Monoclinic Sc2Si2Se7 from first principles

Sc2Si2Se7 was derived from Sc2Si2O7 (C2/m) by replacing O by Se.

The geometry is from r2SCAN (our DFT code, 500 eV cutoff) under symmetry constraints. Single-point runs followed with the hybrid HSE06 (our DFT code). Values from PBEsol (our DFT code) and the machine-learned potential MACE-MPA-0 follow a separate relaxation.

Computing times, on virtual CPUs of a shared AMD EPYC server
Method | k-points | One run
r2SCAN (our DFT code) | 4×4×4 | 70 s on 1 CPU
PBEsol (our DFT code) | 4×4×4 | 44 s on 1 CPU
SCAN+rVV10 (VASP) | 4×4×4 | not given
r2SCAN+rVV10 (our DFT code) | 4×4×4 | 37 s on 1 CPU
DD-RSH-CAM (VASP) | 2×2×3 | not given
HSE06 (our DFT code) | 2×2×3 | 57 s on 1 CPU
MACE-MPA-0 | n/a | under 1 s on 1 CPU
One run is the wall time to compute the 11-atom cell from scratch, at fixed geometry with those k-points, plus any analysis of its bands, orbitals and charges, which differs between methods. One run of DD-RSH-CAM (VASP) leaves out the run for its permittivity.

A machine-learned potential finds that this structure, once disturbed, distorts and gains at least 70 meV per atom.

data_Sc2Si2Se7
_symmetry_space_group_name_H-M 'C2/m'
_symmetry_Int_Tables_number 12
_cell_length_a 8.828
_cell_length_b 10.943
_cell_length_c 6.103
_cell_angle_alpha 90
_cell_angle_beta 102.76
_cell_angle_gamma 90
loop_
_atom_site_label
_atom_site_fract_x
_atom_site_fract_y
_atom_site_fract_z
Se1 0 0 0.5
Se2 0.5937 0 0.2608
Se3 0.2516 0.1768 0.2183
Si1 0.2311 0 0.405
Sc1 0 0.3065 0

Sc has 6 Se at 2.67 to 2.81 Å; Si has 4 Se at 2.24 to 2.27 Å.

Property | Method and value
Band gap (eV) | r2SCAN gives 0.71, HSE06 gives 1.15, PBEsol gives 0.23
Formation energy (eV/atom) | r2SCAN gives −0.942, PBEsol gives −0.788, MACE-MPA-0 gives −0.797
Volume per atom (Å³) | r2SCAN gives 26.14, PBEsol gives 25.34, MACE-MPA-0 gives 27.30
Bulk modulus (GPa) | PBEsol gives 49, MACE-MPA-0 gives 43
Harmonic-mean electron mass (m_e) | r2SCAN gives 0.323
Harmonic-mean hole mass (m_e) | r2SCAN gives 0.54
Long-wavelength refractive index | r2SCAN gives 2.90

In r2SCAN the gap is indirect; the valence edge is mainly Se p; the conduction edge is mainly Sc d, Si s and Se p.

At 0 K, r2SCAN finds it unstable, with imaginary vibration at the zone centre (down to 127i cm⁻¹).